Crystal record: Pb3Cd3Sb2WO14 (P321)

Pb3Cd3Sb2WO14 was derived from Pb3Zn3P2WO14 (P321) by replacing P by Sb, then replacing Zn by Cd.

PBE: plane-wave DFT (GPAW), gave the structure
CHGNet 0.3.0: machine-learned potential, relaxed for itself

Computing times, on virtual CPUs of a shared server
Method | k-points | One run
PBE (GPAW) | 4×4×6 | 15 min on 8 CPUs
CHGNet 0.3.0 | n/a | under 1 s on 1 CPU
One run is the wall time to compute the 23-atom cell from scratch, at fixed geometry with those k-points, plus any analysis of its bands, orbitals and charges, which differs between methods.

A machine-learned potential finds that this structure, once disturbed, distorts and gains at least 7 meV per atom. Spin-orbit coupling is left out of the properties listed below, though the crystal holds Pb, Sb and W.

The crystal is trigonal (P321). Its primitive cell in extended XYZ format, in Å:
23
Lattice="9.2396 0 0 -4.6198 8.0018 0 0 0 5.6121" pbc="T T T"
O 4.836 6.434 1.12
O 7.774 0.596 1.12
O 1.249 0.971 1.12
O 0.217 1.567 4.492
O -3.371 7.03 4.492
O 3.154 7.406 4.492
O 0 5.335 4.358
O 4.62 2.667 1.254
O 1.583 6.081 1.727
O -0.145 3.591 1.727
O -1.438 6.332 1.727
O 6.202 1.921 3.886
O 3.182 1.67 3.886
O 4.475 4.411 3.886
Sb 0 5.335 2.485
Sb 4.62 2.667 3.128
Cd 3.503 6.067 2.806
Cd -1.117 1.935 2.806
Cd 2.235 0 2.806
W 0 0 0
Pb -2.916 5.051 0
Pb 5.833 0 0
Pb 1.704 2.951 0

Cd has 4 O at 2.18 to 2.20 Å; Sb has 4 O at 1.87 to 1.91 Å; Pb has 4 O at 2.32 to 2.61 Å.

Property | PBE | CHGNet 0.3.0
Band gap (eV) | 2.34 | n/a
Formation energy (eV/atom) | −1.320 | n/a
Volume per atom (Å³) | 18.04 | 17.30

In PBE the gap is indirect; the valence edge is mainly O p.

At 0 K, CHGNet 0.3.0 finds it unstable, with imaginary vibration at the zone centre (down to 51i cm⁻¹).